Crystal record: HfAgZn4 (P4/mmm)

The starting structure is a calculated one from the Alexandria database (agm003756676).

The geometry is from r2SCAN (our DFT code, 500 eV cutoff) under symmetry constraints. Values from PBEsol (our DFT code) follow a separate relaxation.

Computing times, on virtual CPUs of a shared AMD EPYC server
Method | k-points | One run
r2SCAN (our DFT code) | 12×12×4 | 60 s on 1 CPU
PBEsol (our DFT code) | 12×12×4 | 34 s on 1 CPU
SCAN (VASP) | 12×12×4 | not given
HSE06 (our DFT code) | 10×10×3 | 39 s on 4 CPUs
HSE12 (our DFT code) | 10×10×3 | 39 s on 4 CPUs
One run is the wall time to compute the 6-atom cell from scratch, at fixed geometry with those k-points, plus any analysis of its bands, orbitals and charges, which differs between methods.

The plasma energy is the unscreened one, from the bands' slopes on the Fermi surface, which was sampled on a fine grid of its own, and not on the k-mesh. It is not the plasmon's energy, which is shifted by transitions between bands. Among metals that have been measured, Drude fits to optical data mostly come within 10% of such values for simple and noble metals. They are up to about 40% lower for transition metals and their compounds, and lower still for strongly correlated ones. The mean over directions is a root mean square, and can be far from the value in any one direction: here the values in the basal plane and along c differ by a factor of up to 1.5. Spin-orbit coupling can matter with Hf: in tests on metals with 5d elements, it lowered the plasma energy by 5% typically and 17% at most. The product ρλ of resistivity and mean free path follows from the Fermi surface alone, which was sampled on a fine grid of its own, and not on the k-mesh. It assumes one mean free path λ for all electrons, and gives neither ρ nor λ by itself. The smaller it is, the less resistivity a thin film's or wire's surfaces add. As a guide to real films it is rough: among metals that have been measured, fits to resistivity against thickness match it for some, and are larger for most, at times tenfold. The mean over directions is a harmonic one, and can be far from the value in any one direction: here the values in the basal plane and along c differ by a factor of up to 2.2. Spin-orbit coupling can matter with Hf: in tests on W and Pt, it raised ρλ by 10 to 25%.

data_HfAgZn4
_symmetry_space_group_name_H-M 'P4/mmm'
_symmetry_Int_Tables_number 123
_cell_length_a 3.027
_cell_length_b 3.027
_cell_length_c 10.264
_cell_angle_alpha 90
_cell_angle_beta 90
_cell_angle_gamma 90
loop_
_atom_site_label
_atom_site_fract_x
_atom_site_fract_y
_atom_site_fract_z
Zn1 0 0 0.3332
Zn2 0.5 0.5 0.1873
Ag1 0.5 0.5 0.5
Hf1 0 0 0

Method | Formation energy (eV/atom) | Volume per atom (Å³) | Drude plasma energy (mean over directions), in eV | Resistivity times mean free path, ρλ (mean over directions), in 10⁻¹⁶ Ω m²
r2SCAN | −0.106 | 15.67 | 5.76 | 12.0
PBEsol | −0.116 | 15.37 | 5.76 | 11.5

It has no band gap in r2SCAN, and the states at the Fermi level are mainly Hf d and Zn p. It has none in HSE06 or HSE12 either.

At 0 K, PBEsol finds no imaginary vibration in a supercell of 192 atoms.